LaNi9In2 (P4/mbm)

The starting structure is Materials Project mp-1191038.

VASP relaxed the atoms and the lattice in PBE, with PBE PAW potentials (Ni_pv, In_d, La), a 520 eV cutoff, Gaussian smearing of 0.1 eV and 3×3×6 k-points along the computed cell's own vectors. The spins are collinear and spin–orbit coupling is left out, so no moment has an orbital part. An atom's moment is the part within a sphere round it, so the atoms' moments needn't add up to the cell's.

Computing times, on virtual CPUs of a shared server
Method | k-points | Work | Runs | Total CPU time
PBE (VASP) | 3×3×6 | 1 cell of 24 atoms, relaxed | 2 | 2.9 h
A total includes any relaxation, mostly from another method's geometry, and further runs for band edges, spin states, other properties or references, whose cells and meshes can differ.

The PBE formation energy is against the pure elements, each relaxed by the same method, and has no fitted corrections. In a test on known compounds, such values lay typically 0.05 eV per atom from measured enthalpies, and over 0.18 in one case of ten. It doesn't show whether the crystal is stable against other compounds.

The crystal is tetragonal, P4/mbm (No. 127), with a = 8.307 Å, c = 4.874 Å. These and the sites are of the conventional cell, and the computed one has 24 atoms.

Element | Site | Position | Spin moment in PBE (μB)
Ni | 2c | 0, 1/2, 1/2 | 0.13
Ni | 8j | 0.0662, 0.2096, 1/2 | 0.23
Ni | 8k | 0.3241, 0.1759, 0.2503 | 0.18
In | 4g | 0.1237, 0.3763, 0 | −0.01
La | 2a | 0, 0, 0 | −0.03

Property | Method and value
Net spin moment of the 24-atom cell | PBE gives 3.18 μB
Formation energy | PBE gives −0.207 eV/atom
Volume | PBE gives 14.01 Å³ per atom

In PBE the state given has parallel spins, and no gap or one of under 0.1 eV. Its spins started with sizes of 1.5 μB on Ni. The crystal was relaxed from a start with parallel spins. No other order was tried, so the true one is left open. The relaxation kept the symmetry of the atoms and their starting spins. Any distortions of under 0.02 Å were then averaged out.